Crystal record: ZnGa2HfO6 (P-6m2)

This crystal was built from ZnIn2GeO6 (P-6m2; itself made from InGaO3 by substitution) by replacing In by Ga, then replacing Ge by Hf.

How was it computed?
We optimised the atoms and lattice with plane-wave r2SCAN+D3(BJ) in VASP, keeping the symmetry. For comparison we relaxed it with rev-vdW-DF2 (VASP).

Computing times, on virtual CPUs of a shared Intel Xeon server
Method | k-points | One run
r2SCAN+D3(BJ) (VASP) | 12×12×3 | 8.9 min on 2 CPUs
rev-vdW-DF2 (VASP) | 12×12×3 | 2.6 min on 2 CPUs
r2SCAN+rVV10 (VASP) | 12×12×3 | 9.1 min on 2 CPUs
One run is the wall time to compute the 10-atom cell from scratch, at fixed geometry with those k-points, plus any analysis of its bands, orbitals and charges, which differs between methods.

A machine-learned potential finds that this structure, once disturbed, distorts and gains at least 290 meV per atom. The density of states is a broadened average over interpolated bands, and can be 20% or more from the value at the Fermi level itself.

Where are the atoms?
The crystal is hexagonal (P-6m2). Its primitive cell in JSON:
{"lattice_angstrom": [[3.3112, 0.0, 0.0], [-1.6556, 2.8676, 0.0], [0.0, 0.0, 12.0638]], "species": ["O", "O", "O", "O", "O", "O", "Zn", "Hf", "Ga", "Ga"], "fractional": [[0.3333, 0.6667, 0.1671], [0.6667, 0.3333, 0.6828], [0.6667, 0.3333, 0.3172], [0.3333, 0.6667, 0.8329], [0.0, 0.0, 0.0], [0.0, 0.0, 0.5], [0.6667, 0.3333, 0.5], [0.3333, 0.6667, 0.0], [0.0, 0.0, 0.2687], [0.0, 0.0, 0.7313]]}

What does the calculation predict?
Method | Formation energy (eV/atom) | Volume per atom (Å³) | Density of states at E_F (states/eV per atom)
r2SCAN+D3(BJ) | −2.128 | 11.45 | 0.10
rev-vdW-DF2 | −2.043 | 11.79 | 0.11

It has no band gap in r2SCAN+D3(BJ), and the states at the Fermi level are mainly O p and Hf d.